Relaxed structures from a DFT study of S on O's site in ZrO2 (P21/c)

They can include metastable forms and reference structures, such as a clean host or a free molecule. Learned potentials proposed many of the starting structures, and made any amorphous part.

A periodic cell (O47SZr24), relaxed in DD-RSH-CAM:
72
Lattice="6.0144 -5.2253 -5.2696 6.0144 5.2253 -5.2696 3.4302 0 10.5104" pbc="T T T"
O 8.564 0.9 -7.123
Zr 10.294 -0.2 -6.822
Zr 7.339 -2.805 -6.361
Zr 7.371 2.39 -6.392
O 9.05 -1.694 -6.058
O 10.843 1.351 -5.395
O 11.364 -1.252 -5.173
O 6.24 3.956 -5.166
O 6.229 -1.272 -5.132
O 8.081 1.748 -4.463
O 8.107 -3.514 -4.446
Zr 9.831 -2.379 -4.191
Zr 9.797 2.82 -4.159
Zr 12.115 0.258 -3.826
Zr 6.918 0.216 -3.747
O 8.625 -0.9 -3.437
O 5.36 -3.832 -2.816
O 5.359 1.329 -2.788
O 10.5 1.307 -2.773
O 5.758 3.809 -2.578
O 10.955 -1.366 -2.543
O 5.756 -1.281 -2.509
O 12.827 0.805 -1.866
O 2.512 0.932 -1.852
O 7.651 0.83 -1.836
Zr 9.41 -0.233 -1.565
Zr 14.563 -0.231 -1.592
Zr 4.195 -0.149 -1.545
S 7.387 -4.738 -1.285
Zr 6.541 2.398 -1.143
Zr 6.34 -2.596 -1.029
O 8.422 3.254 -0.902
O 3.041 -1.697 -0.799
O 8.181 -1.737 -0.813
O 4.949 1.313 -0.16
O 10.13 1.217 -0.141
O 10.518 -1.295 0.092
O 5.312 -1.183 0.126
O 12.428 1.698 0.749
O 7.235 1.782 0.791
O 7.086 -3.234 1.01
Zr 8.928 -2.384 1.094
Zr 8.996 2.807 1.052
Zr 0.9 0.177 1.476
Zr 11.223 0.201 1.503
Zr 6.095 0.266 1.507
O 7.821 4.372 1.731
O 2.671 -0.852 1.84
O 12.924 -0.894 1.806
O 7.84 -0.773 1.778
O 9.639 -3.875 2.466
O 4.509 1.31 2.499
O 9.675 1.346 2.473
O 5.044 -1.419 2.706
O 10.09 -1.345 2.743
O 10.109 3.881 2.72
O 6.806 0.876 3.42
Zr 3.625 -0.33 3.748
Zr 8.534 -0.208 3.707
Zr 5.683 -2.917 4.122
Zr 5.633 2.41 4.151
O 7.375 -1.758 4.406
O 7.361 3.485 4.421
O 9.229 -3.968 5.078
O 4.111 1.236 5.126
O 9.231 1.268 5.092
O 4.602 -1.295 5.37
O 6.399 1.727 6.036
Zr 8.086 -2.385 6.332
Zr 8.103 2.82 6.329
Zr 5.198 0.236 6.772
O 6.894 -0.881 7.076

A periodic cell (O47SZr24, charge -1, net moment 1 μB), relaxed in DD-RSH-CAM:
72
Lattice="6.0144 -5.2253 -5.2696 6.0144 5.2253 -5.2696 3.4302 0 10.5104" pbc="T T T"
O 8.577 0.927 -7.147
Zr 10.284 -0.218 -6.78
Zr 7.364 -2.849 -6.425
Zr 7.366 2.385 -6.393
O 9.036 -1.681 -6.024
O 10.797 1.286 -5.335
O 6.218 3.953 -5.162
O 6.242 -1.295 -5.118
O 11.376 -1.289 -5.135
O 8.233 -3.734 -4.786
O 8.097 1.719 -4.525
Zr 9.764 -2.451 -4.158
Zr 9.779 2.819 -4.136
Zr 12.045 0.204 -3.767
Zr 6.921 0.238 -3.748
O 8.609 -0.874 -3.434
O 5.338 -3.884 -2.783
O 10.522 1.329 -2.76
O 5.366 1.365 -2.799
O 10.927 -1.355 -2.505
O 5.728 -1.282 -2.485
O 5.808 3.895 -2.522
S 8.237 -3.551 -2.175
O 2.585 0.993 -2.01
O 12.87 0.903 -1.901
O 7.728 1.01 -1.937
Zr 14.551 -0.228 -1.572
Zr 4.195 -0.177 -1.537
Zr 9.351 -0.241 -1.532
Zr 6.495 2.406 -1.139
Zr 6.306 -2.743 -0.998
O 2.996 -1.649 -0.759
O 8.182 3.583 -0.742
O 8.001 -1.38 -0.562
O 10.11 1.234 -0.152
O 4.98 1.288 -0.203
O 10.501 -1.326 0.106
O 5.272 -1.235 0.181
O 12.444 1.65 0.743
O 7.334 1.658 0.703
O 7.23 -3.519 0.771
Zr 8.927 -2.366 1.071
Zr 8.974 2.829 1.098
Zr 0.887 0.232 1.48
Zr 6.163 0.213 1.473
Zr 11.224 0.195 1.509
O 2.546 -0.967 1.948
O 12.902 -0.951 1.854
O 7.739 4.277 1.851
O 7.736 -1.008 1.977
O 4.736 1.295 2.409
O 9.65 -3.887 2.455
O 9.681 1.336 2.467
O 10.099 -1.328 2.727
O 10.084 3.889 2.735
O 4.971 -1.397 2.774
O 6.949 0.941 3.37
Zr 3.502 -0.346 3.736
Zr 8.55 -0.248 3.754
Zr 5.669 2.367 4.103
Zr 5.662 -2.896 4.157
O 7.322 -1.698 4.524
O 7.321 3.549 4.469
O 9.227 -3.946 5.096
O 4.166 1.199 5.11
O 9.246 1.264 5.099
O 4.534 -1.34 5.394
O 6.462 1.666 5.957
Zr 8.099 2.838 6.334
Zr 8.097 -2.385 6.371
Zr 5.213 0.231 6.734
O 6.854 -0.947 7.112

A periodic cell (O47SZr24, charge -2), relaxed in DD-RSH-CAM:
72
Lattice="6.0144 -5.2253 -5.2696 6.0144 5.2253 -5.2696 3.4302 0 10.5104" pbc="T T T"
O 8.574 0.929 -7.139
Zr 10.339 -0.199 -6.783
Zr 7.377 -2.857 -6.409
Zr 7.365 2.388 -6.387
O 9.052 -1.68 -6.039
O 10.778 1.292 -5.31
O 6.208 3.958 -5.158
O 6.25 -1.286 -5.129
O 11.399 -1.312 -5.136
O 8.238 -3.72 -4.782
O 8.084 1.74 -4.516
Zr 9.774 -2.44 -4.179
Zr 9.787 2.826 -4.13
Zr 6.922 0.239 -3.752
Zr 12.06 0.203 -3.786
O 8.628 -0.833 -3.463
O 5.261 -3.858 -2.791
O 5.356 1.336 -2.803
O 10.524 1.335 -2.756
O 5.736 -1.292 -2.487
O 10.949 -1.338 -2.513
O 5.776 3.826 -2.542
S 8.297 -3.462 -2.215
O 2.584 0.978 -2.008
O 12.866 0.907 -1.897
O 7.729 0.995 -1.942
Zr 14.555 -0.218 -1.554
Zr 4.201 -0.195 -1.542
Zr 9.363 -0.246 -1.543
Zr 6.491 2.382 -1.133
Zr 6.329 -2.805 -1.017
O 2.998 -1.654 -0.758
O 8.18 3.512 -0.729
O 8.015 -1.379 -0.56
O 4.976 1.266 -0.201
O 10.107 1.232 -0.15
O 10.515 -1.319 0.097
O 5.281 -1.259 0.17
O 7.329 1.634 0.718
O 12.427 1.671 0.74
O 7.239 -3.495 0.777
Zr 8.943 -2.359 1.068
Zr 8.969 2.82 1.099
Zr 6.149 0.188 1.481
Zr 11.241 0.203 1.518
Zr 0.885 0.236 1.581
O 12.91 -0.937 1.834
O 7.754 4.291 1.843
O 2.539 -0.965 1.959
O 7.74 -1.011 1.982
O 4.741 1.302 2.407
O 9.651 -3.889 2.465
O 9.677 1.33 2.474
O 10.106 -1.331 2.719
O 10.086 3.89 2.741
O 4.948 -1.382 2.774
O 6.944 0.929 3.381
Zr 3.423 -0.321 3.741
Zr 8.554 -0.25 3.749
Zr 5.662 2.362 4.098
Zr 5.647 -2.883 4.151
O 7.315 -1.693 4.515
O 7.321 3.539 4.454
O 9.21 -3.927 5.105
O 4.145 1.217 5.122
O 9.24 1.266 5.1
O 4.519 -1.332 5.399
O 6.448 1.671 5.958
Zr 8.1 2.837 6.329
Zr 8.107 -2.382 6.358
Zr 5.207 0.227 6.734
O 6.854 -0.945 7.106

A periodic cell (O47SZr24, charge +6), relaxed in r2SCAN:
72
Lattice="6.0144 -5.2253 -5.2696 6.0144 5.2253 -5.2696 3.4302 0 10.5104" pbc="T T T"
O 8.511 0.847 -7.105
Zr 10.213 -0.23 -6.879
Zr 7.33 2.354 -6.365
O 9.073 -1.808 -6.08
O 11.521 -1.184 -5.301
O 10.764 1.275 -5.318
O 6.306 -1.314 -5.162
O 6.183 3.873 -5.194
Zr 10.055 -2.166 -4.343
O 7.942 1.842 -4.318
Zr 9.688 2.827 -4.1
Zr 12.159 0.24 -3.76
O 8.028 -3.296 -3.731
Zr 6.913 0.14 -3.732
O 8.803 -0.699 -3.618
O 5.335 1.288 -2.69
O 10.535 1.359 -2.715
O 5.515 -3.993 -2.629
O 11.102 -1.325 -2.619
O 5.834 3.81 -2.576
O 5.777 -1.384 -2.516
S 8.539 -3.489 -2.314
O 12.941 0.954 -1.952
Zr 9.511 -0.11 -1.658
O 7.631 0.635 -1.701
O 2.443 0.846 -1.696
Zr 14.572 -0.245 -1.566
O 8.322 -2.23 -1.525
Zr 4.166 -0.178 -1.511
Zr 6.516 2.294 -1.129
Zr 6.089 -2.753 -0.984
O 8.247 3.393 -0.853
O 3.032 -1.776 -0.757
O 10.127 1.228 -0.119
O 10.352 -1.346 0
O 4.876 1.295 -0.02
O 5.298 -1.268 0.125
O 7.288 -3.534 0.499
O 12.511 1.616 0.763
O 7.209 1.749 0.819
Zr 9.016 -2.544 1.111
Zr 8.967 2.751 1.14
Zr 0.764 -0.054 1.458
Zr 6.155 0.141 1.479
Zr 11.191 0.184 1.492
O 7.784 -0.954 1.628
O 12.911 -0.94 1.8
O 7.847 4.366 1.763
O 2.603 -0.73 1.929
O 9.634 -3.892 2.514
O 9.601 1.284 2.508
O 10.061 -1.368 2.688
O 4.051 1.588 2.672
O 4.97 -1.343 2.752
O 10.11 3.839 2.756
O 6.633 0.821 3.378
Zr 8.507 -0.201 3.715
Zr 3.544 -0.475 3.902
Zr 10.707 -2.764 4.055
Zr 5.716 -2.876 4.186
Zr 5.67 2.441 4.234
O 7.405 -1.741 4.46
O 7.324 3.492 4.451
O 9.142 1.199 5.137
O 9.373 -3.989 5.179
O 4.02 1.142 5.175
O 4.6 -1.394 5.434
O 6.309 1.736 6.108
Zr 8.14 -2.412 6.35
Zr 8.081 2.717 6.376
Zr 5.203 0.127 6.83
O 6.921 -0.907 7.1

A periodic cell (O47SZr24, charge +5, atomic moments summing to 0.8 μB), relaxed in r2SCAN:
72
Lattice="6.0144 -5.2253 -5.2696 6.0144 5.2253 -5.2696 3.4302 0 10.5104" pbc="T T T"
O 8.491 0.838 -7.073
Zr 10.187 -0.264 -6.821
Zr 7.318 -2.735 -6.361
Zr 7.349 2.384 -6.354
O 9.106 -1.783 -5.949
O 10.77 1.216 -5.287
O 11.557 -1.205 -5.232
O 6.221 3.906 -5.152
O 6.301 -1.268 -5.113
O 8.052 1.749 -4.334
Zr 10.181 -2.315 -4.226
Zr 9.72 2.89 -4.086
O 8.025 -3.269 -3.952
Zr 6.878 0.202 -3.711
Zr 12.19 0.286 -3.736
O 8.661 -1.005 -3.342
O 5.307 -3.934 -2.675
O 5.372 1.326 -2.717
O 10.543 1.406 -2.716
O 11.108 -1.247 -2.59
S 8.161 -2.778 -2.474
O 5.77 -1.356 -2.492
O 5.814 3.859 -2.54
O 12.918 0.977 -1.894
O 7.723 -4.209 -1.811
O 7.676 0.69 -1.698
O 2.478 0.891 -1.664
Zr 9.575 0.003 -1.607
Zr 4.191 -0.154 -1.494
Zr 14.572 -0.213 -1.521
Zr 6.583 2.368 -1.129
Zr 6.024 -2.803 -0.985
O 8.297 3.47 -0.891
O 3.104 -1.805 -0.794
O 4.954 1.313 -0.097
O 10.134 1.323 -0.097
O 10.24 -1.291 -0.028
O 5.334 -1.237 0.155
O 7.235 -3.323 0.618
O 12.456 1.698 0.804
O 7.231 1.826 0.84
Zr 8.998 2.842 1.115
Zr 9.012 -2.472 1.22
Zr 0.764 0.033 1.538
Zr 6.122 0.23 1.546
Zr 11.2 0.231 1.52
O 7.82 -0.868 1.744
O 12.879 -0.938 1.834
O 2.617 -0.739 1.821
O 7.884 4.455 1.763
O 4.509 1.403 2.542
O 9.636 1.35 2.507
O 9.654 -3.859 2.572
O 10.135 -1.344 2.74
O 4.978 -1.308 2.767
O 10.125 3.881 2.771
O 6.805 0.872 3.458
Zr 8.549 -0.171 3.732
Zr 3.521 -0.255 3.796
Zr 5.71 -2.775 4.19
Zr 5.626 2.413 4.168
O 7.424 -1.721 4.47
O 7.307 3.537 4.458
O 9.342 -3.967 5.207
O 3.995 1.276 5.174
O 9.187 1.256 5.156
O 4.59 -1.252 5.4
O 6.314 1.761 6.089
Zr 8.104 -2.385 6.378
Zr 8.065 2.772 6.353
Zr 5.195 0.2 6.832
O 6.926 -0.839 7.103

A periodic cell (O47SZr24, charge +3, atomic moments summing to 0.8 μB), relaxed in r2SCAN:
72
Lattice="6.0144 -5.2253 -5.2696 6.0144 5.2253 -5.2696 3.4302 0 10.5104" pbc="T T T"
O 8.581 0.947 -7.088
Zr 10.25 -0.21 -6.781
Zr 7.336 2.432 -6.38
Zr 7.353 -2.8 -6.349
O 9.051 -1.712 -6.052
O 10.999 1.345 -5.302
O 6.245 -1.242 -5.152
O 6.265 4.003 -5.151
O 11.341 -1.269 -5.13
O 8.05 -3.472 -4.414
O 8.086 1.771 -4.444
Zr 9.777 -2.445 -4.156
Zr 9.771 2.902 -4.161
Zr 6.91 0.25 -3.755
Zr 11.687 0.169 -3.625
O 8.624 -0.878 -3.397
O 5.336 1.383 -2.758
O 5.333 -3.849 -2.741
O 10.326 1.369 -2.688
O 5.783 -1.305 -2.554
O 10.902 -1.349 -2.484
O 5.84 3.921 -2.486
O 12.842 1.013 -2.079
O 7.57 0.798 -1.751
O 2.491 0.907 -1.827
O 7.658 -4.294 -1.709
Zr 4.212 -0.158 -1.531
Zr 9.27 -0.242 -1.465
Zr 14.576 -0.125 -1.523
Zr 6.349 -2.704 -1.205
Zr 6.465 2.413 -1.104
O 8.272 3.385 -0.905
O 3.043 -1.682 -0.792
O 8.142 -1.84 -0.682
O 4.899 1.279 -0.107
O 10.067 1.275 -0.11
O 5.404 -1.262 0.087
O 10.557 -1.223 0.115
S 7.846 -4.882 0.379
O 12.435 1.701 0.708
O 7.24 1.792 0.846
Zr 9.047 2.721 1.036
Zr 9.156 -2.309 1.125
Zr 0.867 0.213 1.547
Zr 6.084 0.219 1.504
Zr 11.275 0.245 1.528
O 7.728 4.474 1.622
O 7.785 -0.969 1.815
O 12.964 -0.873 1.836
O 2.629 -0.796 1.843
O 9.618 -3.859 2.468
O 4.51 1.329 2.501
O 9.672 1.332 2.492
O 4.989 -1.344 2.706
O 10.168 -1.32 2.737
O 9.995 3.908 2.699
O 6.855 0.887 3.399
Zr 3.471 -0.2 3.714
Zr 8.557 -0.208 3.724
Zr 5.629 -2.802 4.13
Zr 5.707 2.39 4.128
O 7.342 -1.699 4.439
O 7.355 3.603 4.381
O 9.184 -3.932 5.125
O 4.195 1.35 5.112
O 9.208 1.309 5.111
O 4.548 -1.252 5.352
O 6.447 1.758 6.044
Zr 8.088 -2.36 6.32
Zr 8.138 2.855 6.349
Zr 5.233 0.243 6.754
O 6.888 -0.886 7.083
